Crystal record: AgCd2AlS4 (Pmn21)

This crystal was derived from AgCd2GaS4 (Pmn21) by replacing Ga by Al.

We optimised the atoms and lattice with plane-wave PBEsol in VASP, keeping the symmetry. We then ran the hybrid HSE06@PBE (GPAW) on the result. For comparison we relaxed it with the machine-learned potential PET-MAD-S 1.6.

Computing times, on virtual CPUs of a shared server
Method | k-points | One run
PBEsol (VASP) | 4×4×4 | not given
HSE06@PBE (GPAW) | 2×2×2 | 2.7 min on 4 CPUs
PET-MAD-S 1.6 | n/a | under 1 s on 1 CPU
One run is the wall time to compute the 16-atom cell from scratch, at fixed geometry with those k-points, plus any analysis of its bands, orbitals and charges, which differs between methods.

The formation energy's elemental references include the S8 molecule.

Orthorhombic, Pmn21 (No. 31), with a = 8.047 Å, b = 6.867 Å, c = 6.575 Å
S 2a (0, 0.634, 0.109), 2a (0, 0.322, 0.648), 4b (0.235, 0.177, 0.103)
Al 2a (0, 0.324, 0.992)
Ag 2a (0, 0.656, 0.490)
Cd 4b (0.253, 0.174, 0.486)

Al has 4 S at 2.26 Å; Cd has 4 S at 2.51 to 2.53 Å; Ag has 4 S at 2.51 to 2.53 Å.

At 0 K, PET-MAD-S 1.6 finds no imaginary vibration in a supercell of 64 atoms.

Band gap (eV): PBEsol gives 1.40, HSE06@PBE gives 2.58
Formation energy (eV/atom): PBEsol gives −0.692, PET-MAD-S 1.6 gives −0.889
Volume per atom (Å³): PBEsol gives 22.71, PET-MAD-S 1.6 gives 23.27
Bulk modulus (GPa): PET-MAD-S 1.6 gives 62
Harmonic-mean electron mass (m_e): PBEsol gives 0.166
Harmonic-mean hole mass (m_e): PBEsol gives 0.54

In PBEsol the gap is direct; the valence edge is mainly S p and Ag d; the conduction edge is mainly S s and Cd s.